Relaxed structures: BaAgSn

One point defect at a time was put into BaAgSn: Ag-on-Sn antisite; Ba vacancy. The perfect cell has 24 atoms. Its lattice was held, and the atoms relaxed.

A neutral Ag-on-Sn antisite in BaAgSn (P4/nmm), 24-atom cell, relaxed in r2SCAN:
{"group": "I4mm", "cell": {"a": 9.895, "c": 15.573}, "sites": [["Ag", "2a", 0, 0, 0.4276], ["Ag", "8d", 0, 0.2555, 0.9962], ["Ag", "8d", 0, 0.2724, 0.5044], ["Ba", "2a", 0, 0, 0.1487], ["Ba", "2a", 0, 0, 0.6577], ["Ba", "4b", 0, 0.5, 0.1593], ["Ba", "8c", 0.2445, 0.2445, 0.3439], ["Sn", "2a", 0, 0, 0.9053], ["Sn", "4b", 0, 0.5, 0.3911], ["Sn", "8c", 0.2489, 0.2489, 0.5955]]}

A neutral Ag-on-Sn antisite in BaAgSn (P4/nmm), 24-atom cell, relaxed in PBEsol:
{"group": "I4mm", "cell": {"a": 9.721, "c": 15.369}, "sites": [["Ag", "2a", 0, 0, 0.4288], ["Ag", "8d", 0, 0.2555, 0.9967], ["Ag", "8d", 0, 0.27, 0.5034], ["Ba", "2a", 0, 0, 0.1509], ["Ba", "2a", 0, 0, 0.6588], ["Ba", "4b", 0, 0.5, 0.1601], ["Ba", "8c", 0.244, 0.244, 0.3424], ["Sn", "2a", 0, 0, 0.9052], ["Sn", "4b", 0, 0.5, 0.3919], ["Sn", "8c", 0.2494, 0.2494, 0.5956]]}

A neutral Ba vacancy in BaAgSn (P4/nmm), 24-atom cell, relaxed in r2SCAN:
{"group": "I4mm", "cell": {"a": 9.895, "c": 15.573}, "sites": [["Ag", "8d", 0, 0.2429, 0], ["Ag", "8d", 0, 0.2608, 0.5014], ["Ba", "2a", 0, 0, 0.6612], ["Ba", "4b", 0, 0.5, 0.1582], ["Ba", "8c", 0.2437, 0.2437, 0.3389], ["Sn", "2a", 0, 0, 0.4234], ["Sn", "2a", 0, 0, 0.9009], ["Sn", "4b", 0, 0.5, 0.4014], ["Sn", "8c", 0.249, 0.249, 0.0937]]}

A neutral Ba vacancy in BaAgSn (P4/nmm), 24-atom cell, relaxed in PBEsol:
{"group": "I4mm", "cell": {"a": 9.721, "c": 15.369}, "sites": [["Ag", "8d", 0, 0.2487, 0.9989], ["Ag", "8d", 0, 0.2625, 0.5019], ["Ba", "2a", 0, 0, 0.6629], ["Ba", "4b", 0, 0.5, 0.16], ["Ba", "8c", 0.2428, 0.2428, 0.3378], ["Sn", "2a", 0, 0, 0.4241], ["Sn", "2a", 0, 0, 0.9041], ["Sn", "4b", 0, 0.5, 0.3989], ["Sn", "8c", 0.2482, 0.2482, 0.0945]]}
